Relaxed structures: LaYO3

In LaYO3, every La atom was replaced by Al or Sc. Each began in the structure of LaYO3, and the atoms and the lattice relaxed within its symmetry.

LaYO3 (R-3), relaxed in mBEEF (VASP):
{"group": "R-3", "cell": {"a": 5.966, "c": 15.617}, "sites": [["La", "6c", 0, 0, 0.1333], ["O", "18f", 0.0166, 0.7158, 0.2532], ["Y", "6c", 0, 0, 0.3535]]}

ScYO3 (R-3), relaxed in PBEsol (VASP):
{"group": "R-3", "cell": {"a": 5.522, "c": 14.6}, "sites": [["O", "18f", 0.0209, 0.3047, 0.7527], ["Sc", "6c", 0, 0, 0.1474], ["Y", "6c", 0, 0, 0.3626]]}

ScYO3 (R-3), relaxed in LDA (GPAW):
{"group": "R-3", "cell": {"a": 5.46, "c": 14.403}, "sites": [["O", "18f", 0.0218, 0.3048, 0.7526], ["Sc", "6c", 0, 0, 0.1474], ["Y", "6c", 0, 0, 0.3629]]}

ScYO3 (R-3), relaxed in mBEEF (VASP):
{"group": "R-3", "cell": {"a": 5.559, "c": 14.859}, "sites": [["O", "18f", 0.0175, 0.7127, 0.7531], ["Sc", "6c", 0, 0, 0.1498], ["Y", "6c", 0, 0, 0.3625]]}
